Y2TeS (R3m)

Y2TeS was derived from Sc2TeS (R3m) by replacing Sc by Ga, then replacing Ga by Y.

The geometry is from PBEsol (our DFT code, 420 eV cutoff) under symmetry constraints. Values from the hybrid HSE06 (our DFT code), the machine-learned potential PET-OMat-S and r2SCAN (our DFT code) follow a separate relaxation.

Computing times, on virtual CPUs of a shared AMD EPYC server
Method | k-points | One run
PBEsol (our DFT code) | 11×11×11 | 56 s on 1 CPU
r2SCAN (our DFT code) | 11×11×11 | 36 s on 1 CPU
OFR2 (VASP) | 11×11×11 | not given
HSE06 (our DFT code) | 9×9×9 | 2.3 min on 6 CPUs
PET-OMat-S | n/a | under 1 s on 1 CPU
One run is the wall time to compute the 4-atom cell from scratch, at fixed geometry with those k-points, plus any analysis of its bands, orbitals and charges, which differs between methods.

The formation energy's elemental references include the S8 molecule. The Fermi velocity is from interpolated bands, which at times puts it 10 to 20% too low. HSE06 tends to make a metal's bands too wide and its moments too large, so a GGA is often nearer to measurement. The density of states is a broadened average over interpolated bands, and can be 20% or more from the value at the Fermi level itself.

Formation energy (eV/atom): PBEsol gives −1.818, HSE06 gives −1.924, PET-OMat-S gives −1.722, r2SCAN gives −1.960
Volume per atom (Å³): PBEsol gives 23.96, HSE06 gives 24.66, PET-OMat-S gives 25.00, r2SCAN gives 25.00
Bulk modulus (GPa): PET-OMat-S gives 73, r2SCAN gives 79
Density of states at E_F (states/eV per atom): PBEsol gives 0.18, HSE06 gives 0.14, r2SCAN gives 0.18
Shear modulus (GPa): PET-OMat-S gives 43, r2SCAN gives 49
Debye temperature from elasticity (K): PET-OMat-S gives 312, r2SCAN gives 334
Highest phonon at Γ (cm⁻¹): PBEsol gives 314, HSE06 gives 306, PET-OMat-S gives 293, r2SCAN gives 300
Mean Fermi velocity (10⁵ m/s): PBEsol gives 3.3, r2SCAN gives 3.3

It has no band gap in PBEsol, and the states at the Fermi level are mainly Y d. It has none in HSE06 either.

At 0 K, PBEsol finds no imaginary vibration at the zone centre.

The crystal is trigonal (R3m). Its primitive cell in fractional coordinates:
a, b, c = 3.963, 3.963, 7.408 Å; α, β, γ = 90°, 105.51°, 120°
S 0.799 0.3995 0.1986
Y 0.9979 0.9989 0.9968
Y 0.6081 0.804 0.4121
Te 0.1374 0.5687 0.7061